Relaxed structures: Sr3Au4Al2

Films of Sr3Au4Al2 with (010) faces were cut to different thicknesses. Each has the bulk's composition, and bare surfaces. Indices refer to the conventional cell of the ordered crystal (C2/m). The in-plane lattice was held at the bulk's, and all atoms relaxed.

The (010) surface of Sr3Au4Al2 (C2/m), 4.6 Å film, relaxed in r2SCAN:
18
Lattice="9.0409 -0.1147 0 -4.2524 10.8663 0 0 0 15.2845" pbc="T T F"
Sr 5.84 1.415 6.127
Sr -1.052 9.336 6.127
Al 2.394 2.139 6.411
Al 2.394 8.612 6.411
Au -0.081 2.712 6.591
Au 4.87 8.04 6.591
Au 3.486 4.459 6.993
Au 1.302 6.292 6.993
Sr -2.126 5.433 7.121
Sr 0 0 8.163
Au 3.428 0.859 8.292
Au 1.36 9.892 8.292
Au 6.996 2.607 8.693
Au -2.207 8.145 8.693
Al 4.52 3.179 8.873
Al 0.268 7.572 8.873
Sr 1.075 3.903 9.157
Sr 3.714 6.848 9.157

The (010) surface of Sr3Au4Al2 (C2/m), 4.6 Å film, relaxed in PBEsol:
18
Lattice="8.9085 -0.0025 0 -4.0581 10.6474 0 0 0 15.2845" pbc="T T F"
Sr 5.766 1.461 6.14
Sr -0.916 9.184 6.14
Al 2.396 2.166 6.417
Al 2.454 8.478 6.417
Au -0.057 2.703 6.605
Au 4.907 7.942 6.605
Au 3.529 4.463 6.953
Au 1.322 6.182 6.953
Sr -2.029 5.324 7.094
Sr 0 0 8.19
Au 3.351 0.858 8.331
Au 1.5 9.786 8.331
Au 6.936 2.618 8.679
Au -2.086 8.027 8.679
Al 4.483 3.155 8.867
Al 0.367 7.49 8.867
Sr 1.114 3.86 9.144
Sr 3.737 6.785 9.144

The (010) surface of Sr3Au4Al2 (C2/m), 6.9 Å film, relaxed in r2SCAN:
27
Lattice="9.0409 -0.1147 0 -4.2524 10.8663 0 0 0 17.5689" pbc="T T F"
Sr 5.863 1.314 6.436
Sr -1.075 9.438 6.436
Au -0.122 2.443 6.585
Au 4.91 8.308 6.585
Al 2.393 1.94 6.659
Au 3.41 4.285 6.703
Sr -2.126 5.433 6.663
Au 1.378 6.466 6.703
Al 2.396 8.812 6.659
Sr 0 0 8.784
Au 3.465 0.988 8.784
Au 7.078 2.917 8.784
Al 4.572 3.372 8.784
Sr 1.015 4.095 8.784
Sr 3.774 6.657 8.784
Al 0.217 7.379 8.784
Au -2.289 7.835 8.784
Au 1.323 9.764 8.784
Al 2.393 1.94 10.91
Au 3.41 4.285 10.866
Sr -2.126 5.433 10.906
Au 1.378 6.466 10.866
Al 2.396 8.812 10.91
Au -0.122 2.443 10.984
Au 4.91 8.308 10.984
Sr 5.863 1.314 11.133
Sr -1.075 9.438 11.133

The (010) surface of Sr3Au4Al2 (C2/m), 6.9 Å film, relaxed in PBEsol:
27
Lattice="8.9085 -0.0025 0 -4.0581 10.6474 0 0 0 17.5689" pbc="T T F"
Sr 5.773 1.389 6.417
Sr -0.923 9.256 6.417
Al 2.374 1.942 6.631
Au -0.118 2.424 6.593
Au 4.968 8.221 6.593
Al 2.476 8.703 6.631
Au 3.407 4.276 6.683
Sr -2.029 5.324 6.681
Au 1.444 6.369 6.683
Sr 0 0 8.784
Au 3.412 0.987 8.784
Au 7.015 2.913 8.784
Al 4.526 3.355 8.784
Sr 1.067 4.035 8.784
Sr 3.784 6.61 8.784
Al 0.324 7.29 8.784
Au -2.165 7.732 8.784
Au 1.438 9.657 8.784
Al 2.374 1.942 10.938
Au 3.407 4.276 10.886
Sr -2.029 5.324 10.888
Au 1.444 6.369 10.886
Al 2.476 8.703 10.938
Au -0.118 2.424 10.976
Au 4.968 8.221 10.976
Sr 5.773 1.389 11.152
Sr -0.923 9.256 11.152

The (010) surface of Sr3Au4Al2 (C2/m), 9.1 Å film, relaxed in r2SCAN:
36
Lattice="9.0409 -0.1147 0 -4.2524 10.8663 0 0 0 19.8534" pbc="T T F"
Sr 5.776 1.408 6.465
Al 2.337 1.884 6.544
Al 2.452 8.868 6.544
Sr -0.988 9.343 6.465
Au -0.14 2.445 6.613
Au 4.929 8.307 6.613
Au 3.737 4.023 6.741
Sr -2.126 5.433 6.713
Au 1.052 6.729 6.741
Sr 0 0 8.699
Au 3.412 0.986 8.697
Au 1.377 9.765 8.697
Au 7.109 2.928 8.809
Sr 1.103 4.113 8.773
Sr 3.685 6.638 8.773
Au -2.32 7.823 8.809
Al 4.57 3.387 9.006
Al 0.218 7.365 9.006
Al 2.345 1.932 10.847
Al 2.444 8.82 10.847
Au -0.194 2.39 11.045
Au 4.982 8.361 11.045
Sr 5.812 1.205 11.08
Sr -1.023 9.546 11.08
Au 3.503 4.332 11.157
Sr -2.126 5.433 11.154
Au 1.285 6.42 11.157
Sr 0 0 13.141
Au 3.178 1.296 13.112
Au 1.611 9.456 13.112
Au 7.055 2.874 13.241
Au -2.266 7.878 13.241
Al 4.578 3.435 13.31
Al 0.21 7.317 13.31
Sr 1.139 3.91 13.389
Sr 3.65 6.841 13.389

The (010) surface of Sr3Au4Al2 (C2/m), 9.1 Å film, relaxed in PBEsol:
36
Lattice="8.9085 -0.0025 0 -4.0581 10.6474 0 0 0 19.8534" pbc="T T F"
Sr 5.728 1.436 6.467
Al 2.364 1.995 6.547
Al 2.487 8.65 6.547
Sr -0.878 9.209 6.467
Au -0.11 2.467 6.618
Au 4.96 8.178 6.618
Au 3.486 4.283 6.717
Sr -2.029 5.324 6.707
Au 1.364 6.362 6.717
Sr 0 0 8.712
Au 3.39 1.041 8.701
Au 1.461 9.603 8.701
Au 7.042 2.978 8.778
Au -2.192 7.667 8.778
Al 4.517 3.437 8.888
Sr 1.139 4.007 8.871
Sr 3.712 6.638 8.871
Al 0.333 7.208 8.888
Sr 5.741 1.314 10.982
Al 2.362 1.885 10.966
Al 2.488 8.76 10.966
Sr -0.89 9.331 10.982
Au -0.163 2.343 11.075
Sr -2.029 5.324 11.141
Au 5.013 8.302 11.075
Au 3.49 4.28 11.152
Au 1.361 6.365 11.152
Sr 0 0 13.146
Au 3.393 1.038 13.136
Au 1.457 9.606 13.136
Au 6.989 2.854 13.235
Au -2.139 7.791 13.235
Al 4.516 3.326 13.306
Al 0.335 7.319 13.306
Sr 1.151 3.886 13.386
Sr 3.699 6.759 13.386
